YPdAu4 (R3m)

The starting structure is a calculated one, made by putting other elements into a structure from the Materials Project or the Crystallography Open Database and relaxing it with the learned potential PET-OMat.

Method
Structure relaxed by r2SCAN in our DFT code. Relaxed separately: PBEsol (our DFT code), the machine-learned potential SevenNet-0 and SG4 (VASP).

Computing times, on virtual CPUs of a shared AMD EPYC server
Method | k-points | One run
r2SCAN (our DFT code) | 9×9×9 | 1.7 min on 1 CPU
r2SCAN (VASP) | 9×9×9 | not given
PBEsol (our DFT code) | 9×9×9 | 61 s on 1 CPU
SG4 (VASP) | 9×9×9 | not given
SCAN (GPAW) | 9×9×9 | not given
HSE06 (our DFT code) | 9×9×9 | 62 s on 12 CPUs
HISS (our DFT code) | 9×9×9 | 62 s on 12 CPUs
SevenNet-0 | n/a | under 1 s on 1 CPU
One run is the wall time to compute the 6-atom cell from scratch, at fixed geometry with those k-points, plus any analysis of its bands, orbitals and charges, which differs between methods.

SG4 is a GGA for solids, built on the semiclassical atom's expansion to fourth order. The density of states is a broadened average over interpolated bands, and can be 20% or more from the value at the Fermi level itself.

Structure
data_YPdAu4
_symmetry_space_group_name_H-M 'R3m'
_symmetry_Int_Tables_number 160
_cell_length_a 5.436
_cell_length_b 5.436
_cell_length_c 13.327
_cell_angle_alpha 90
_cell_angle_beta 90
_cell_angle_gamma 120
loop_
_atom_site_label
_atom_site_fract_x
_atom_site_fract_y
_atom_site_fract_z
Y1 0 0 0.9996
Pd1 0 0 0.3726
Au1 0 0 0.7462
Au2 0.1671 0.3342 0.2055

Properties
Property | r2SCAN | PBEsol | SevenNet-0 | SG4
Formation energy (eV/atom) | −0.571 | −0.539 | −0.529 | −0.526
Volume per atom (Å³) | 18.95 | 18.43 | 19.56 | 18.37
Density of states at E_F (states/eV per atom) | 0.47 | 0.48 | n/a | 0.48
Highest phonon at Γ (cm⁻¹) | n/a | 261 | 230 | n/a

It has no band gap in r2SCAN. It has none in HSE06 or HISS either.

Stability
At 0 K, PBEsol finds a vibration that is very soft or unstable.